Relaxed structures: Nb2S2SeTe

One point defect at a time was put into Nb2S2SeTe: S vacancy (site 1 of 2); Se vacancy. The perfect cell has 24 atoms. Its lattice was held, and the atoms relaxed.

A neutral S vacancy (site 1 of 2) in Nb2S2SeTe (P3m1), 24-atom cell, relaxed in PBE+D3(BJ) (GPAW):
{"group": "P3m1", "cell": {"a": 6.786, "c": 12.462}, "sites": [["Nb", "1a", 0, 0, 0.2351], ["Nb", "1c", "2/3", "1/3", 0.7595], ["Nb", "3d", 0.0058, 0.5029, 0.2371], ["Nb", "3d", 0.1825, 0.3649, 0.7577], ["S", "1a", 0, 0, 0.8403], ["S", "3d", 0.0017, 0.5008, 0.8845], ["S", "3d", 0.5026, 0.0051, 0.632], ["Se", "1c", "2/3", "1/3", 0.1069], ["Se", "3d", 0.1668, 0.3335, 0.1036], ["Te", "1c", "2/3", "1/3", 0.3931], ["Te", "3d", 0.166, 0.332, 0.3957]]}

A neutral Se vacancy in Nb2S2SeTe (P3m1), 24-atom cell, relaxed in PBE+D3(BJ) (GPAW):
{"group": "P3m1", "cell": {"a": 6.786, "c": 12.462}, "sites": [["Nb", "1a", 0, 0, 0.7565], ["Nb", "1b", "1/3", "2/3", 0.2392], ["Nb", "3d", 0.3698, 0.1849, 0.2386], ["Nb", "3d", 0.5027, 0.0054, 0.755], ["S", "1b", "1/3", "2/3", 0.6341], ["S", "1b", "1/3", "2/3", 0.8761], ["S", "3d", 0.3313, 0.1657, 0.6316], ["S", "3d", 0.3322, 0.1661, 0.8784], ["Se", "3d", 0.0049, 0.5024, 0.1011], ["Te", "1a", 0, 0, 0.3736], ["Te", "3d", 0.5008, 0.0015, 0.4012]]}
